Relaxed structures: HfSnS4

The amount of P in a sheet of HfSnS4 was varied, by putting it in place of one S atom (next to 1 Hf and 2 Sn) in cells of 24 and 12 atoms. In each cell the atoms and the in-plane lattice relaxed.

A sheet of HfSnS4, relaxed in HSE06:
12
Lattice="7.3692 0 0 0 6.3238 0 0 0 15.962" pbc="T T F"
S 0.93 2.664 6.547
S 4.593 2.651 6.528
S 2.776 5.813 6.528
S 6.439 5.826 6.547
Hf 2.822 1.581 7.981
Sn 6.47 1.581 7.981
Sn 0.9 4.743 7.981
Hf 4.547 4.743 7.981
S 0.93 0.498 9.415
S 4.593 0.511 9.434
S 2.776 3.673 9.434
S 6.439 3.66 9.415

A sheet of HfSnS4, relaxed in PBEsol:
12
Lattice="7.3169 0 0 0 6.2737 0 0 0 15.962" pbc="T T F"
S 0.943 2.631 6.534
S 4.546 2.646 6.511
S 2.771 5.783 6.511
S 6.374 5.768 6.534
Hf 2.824 1.568 7.981
Sn 6.425 1.568 7.981
Sn 0.892 4.705 7.981
Hf 4.493 4.705 7.981
S 0.943 0.506 9.428
S 6.374 3.643 9.428
S 4.546 0.491 9.451
S 2.771 3.628 9.451

A sheet of HfSnS4, relaxed in r2SCAN:
12
Lattice="7.3829 0 0 0 6.3346 0 0 0 15.962" pbc="T T F"
S 0.94 2.663 6.541
S 4.597 2.659 6.527
S 2.785 5.827 6.527
S 6.443 5.83 6.541
Hf 2.833 1.584 7.981
Sn 6.484 1.584 7.981
Sn 0.899 4.751 7.981
Hf 4.55 4.751 7.981
S 0.94 0.505 9.421
S 4.597 0.508 9.435
S 2.785 3.675 9.435
S 6.443 3.672 9.421

A sheet of HfSnS4, relaxed in HISS:
12
Lattice="7.343 0 0 0 6.3102 0 0 0 15.962" pbc="T T F"
S 4.583 2.637 6.543
S 2.76 5.792 6.543
S 0.915 2.662 6.562
S 6.428 5.817 6.562
Hf 2.795 1.578 7.981
Sn 6.442 1.578 7.981
Sn 0.901 4.733 7.981
Hf 4.548 4.733 7.981
S 0.915 0.493 9.4
S 4.583 0.519 9.419
S 6.428 3.648 9.4
S 2.76 3.674 9.419

P substituting for S (next to 1 Hf and 2 Sn) in a sheet of HfSnS4, 6.25% P, spin-polarized, relaxed in HSE06:
24
Lattice="7.5113 6.392 0 -7.4255 6.2919 0 0 0 15.962" pbc="T T F"
S -2.829 2.64 6.478
S -0.905 5.834 6.495
S 2.874 5.794 6.546
S -4.575 5.872 6.489
S 1.003 8.968 6.506
S 1.04 2.711 6.572
S -2.786 9.007 6.616
P 6.531 5.859 6.716
Hf -2.811 4.729 7.869
Sn 0.917 4.806 7.939
Hf 2.939 7.946 7.904
Sn -0.867 7.953 7.933
Sn 1.083 11.103 7.93
Sn -0.793 1.617 7.997
Hf -4.572 7.84 8.083
Hf 4.463 4.711 8.183
S -0.941 3.664 9.37
S -2.71 6.79 9.4
S 0.968 6.869 9.356
S 4.655 6.902 9.41
S -0.87 10.055 9.362
S 2.887 10.061 9.365
S 2.727 3.672 9.546
S -6.399 6.804 9.479

P substituting for S (next to 1 Hf and 2 Sn) in a sheet of HfSnS4, 6.25% P, spin-polarized, relaxed in PBEsol:
24
Lattice="7.4724 6.331 0 -7.3799 6.2233 0 0 0 15.962" pbc="T T F"
S -2.81 2.602 6.454
S 2.88 5.733 6.528
S -4.527 5.845 6.467
S -0.911 5.752 6.457
S 1.018 8.868 6.464
S 1.053 2.65 6.584
S -2.791 8.942 6.615
P 6.467 5.775 6.732
Hf -2.797 4.67 7.837
Sn 0.906 4.754 7.939
Sn -0.863 7.876 7.902
Hf 2.932 7.88 7.87
Sn 1.109 10.998 7.919
Sn -0.772 1.571 8.054
Hf -4.522 7.754 8.111
Hf 4.402 4.682 8.207
S 0.977 6.83 9.35
S -0.877 9.988 9.349
S -0.962 3.646 9.389
S -2.68 6.691 9.403
S 4.58 6.844 9.437
S 2.901 9.947 9.364
S -6.313 6.728 9.529
S 2.71 3.623 9.584

P substituting for S (next to 1 Hf and 2 Sn) in a sheet of HfSnS4, 6.25% P, spin-polarized, relaxed in r2SCAN:
24
Lattice="7.5205 6.4004 0 -7.439 6.3052 0 0 0 15.962" pbc="T T F"
S -2.835 2.651 6.484
S -0.917 5.835 6.494
S 2.873 5.813 6.541
S -4.576 5.883 6.494
S 1.011 8.981 6.501
S 1.043 2.708 6.568
S -2.798 9.021 6.608
P 6.54 5.861 6.698
Hf -2.821 4.739 7.883
Sn 0.915 4.81 7.946
Sn -0.868 7.964 7.932
Hf 2.942 7.963 7.904
Sn 1.075 11.123 7.935
Sn -0.803 1.615 7.997
Hf -4.578 7.855 8.078
Hf 4.468 4.721 8.16
S -0.949 3.675 9.383
S -2.724 6.805 9.404
S 0.976 6.888 9.367
S 4.657 6.905 9.407
S -0.887 10.079 9.364
S 2.891 10.071 9.372
S 2.747 3.679 9.54
S -6.405 6.824 9.484

P substituting for S (next to 1 Hf and 2 Sn) in a sheet of HfSnS4, 6.25% P, spin-polarized, relaxed in HISS:
24
Lattice="7.4781 6.3814 0 -7.3984 6.2881 0 0 0 15.962" pbc="T T F"
S -2.814 2.64 6.5
S -4.564 5.849 6.506
S -0.895 5.837 6.523
S 0.992 8.959 6.533
S 1.025 2.72 6.572
S 2.85 5.787 6.564
S -2.768 8.985 6.623
P 6.511 5.854 6.714
Hf -2.795 4.732 7.893
Sn 0.918 4.799 7.944
Sn -0.866 7.942 7.946
Hf 2.914 7.93 7.927
Sn 1.064 11.084 7.933
Sn -0.808 1.63 7.959
Hf -4.568 7.839 8.065
Hf 4.468 4.701 8.169
S -0.924 3.653 9.353
S -6.406 6.798 9.438
S -2.707 6.8 9.393
S 0.957 6.852 9.354
S 4.657 6.892 9.394
S -0.86 10.027 9.36
S 2.86 10.056 9.36
S 2.714 3.669 9.52

P substituting for S (next to 1 Hf and 2 Sn) in a sheet of HfSnS4, 12.5% P, spin-polarized, relaxed in HSE06:
12
Lattice="7.5389 0.1364 0 0.1159 6.4098 0 0 0 15.962" pbc="T T F"
S 1.095 2.752 6.51
S 2.979 5.938 6.514
S 4.685 2.795 6.561
P 6.626 6.05 6.706
Sn 6.793 1.851 7.883
Sn 1.049 4.887 7.945
Hf 2.927 1.566 7.983
Hf 4.569 4.756 8.094
S 4.754 0.53 9.329
S 1.047 0.59 9.416
S 6.62 3.819 9.363
S 2.784 3.744 9.468

P substituting for S (next to 1 Hf and 2 Sn) in a sheet of HfSnS4, 12.5% P, spin-polarized, relaxed in PBEsol:
12
Lattice="7.4587 0.1521 0 0.1288 6.3683 0 0 0 15.962" pbc="T T F"
S 1.099 2.739 6.495
S 4.637 2.798 6.539
S 2.966 5.911 6.494
P 6.529 6.028 6.704
Hf 2.904 1.557 7.949
Sn 6.742 1.855 7.901
Sn 1.025 4.863 7.974
Hf 4.514 4.716 8.084
S 4.719 0.523 9.306
S 1.086 0.617 9.446
S 6.53 3.811 9.399
S 2.772 3.705 9.481

P substituting for S (next to 1 Hf and 2 Sn) in a sheet of HfSnS4, 12.5% P, spin-polarized, relaxed in r2SCAN:
12
Lattice="7.5506 0.1173 0 0.0999 6.4083 0 0 0 15.962" pbc="T T F"
S 1.09 2.731 6.51
S 2.981 5.938 6.514
S 4.683 2.784 6.564
P 6.627 6.013 6.68
Sn 6.779 1.813 7.892
Sn 1.04 4.876 7.936
Hf 2.925 1.569 7.988
Hf 4.57 4.758 8.089
S 4.746 0.53 9.346
S 1.044 0.585 9.421
S 6.621 3.816 9.361
S 2.797 3.74 9.47

P substituting for S (next to 1 Hf and 2 Sn) in a sheet of HfSnS4, 12.5% P, spin-polarized, relaxed in HISS:
12
Lattice="7.5321 0.1147 0 0.0979 6.3791 0 0 0 15.962" pbc="T T F"
S 1.084 2.725 6.52
S 2.971 5.897 6.533
S 4.676 2.762 6.585
P 6.623 5.986 6.711
Sn 6.76 1.821 7.862
Sn 1.061 4.855 7.915
Hf 2.913 1.562 8.01
Hf 4.575 4.749 8.113
S 6.631 3.784 9.329
S 4.719 0.532 9.359
S 1.002 0.563 9.381
S 2.765 3.727 9.455
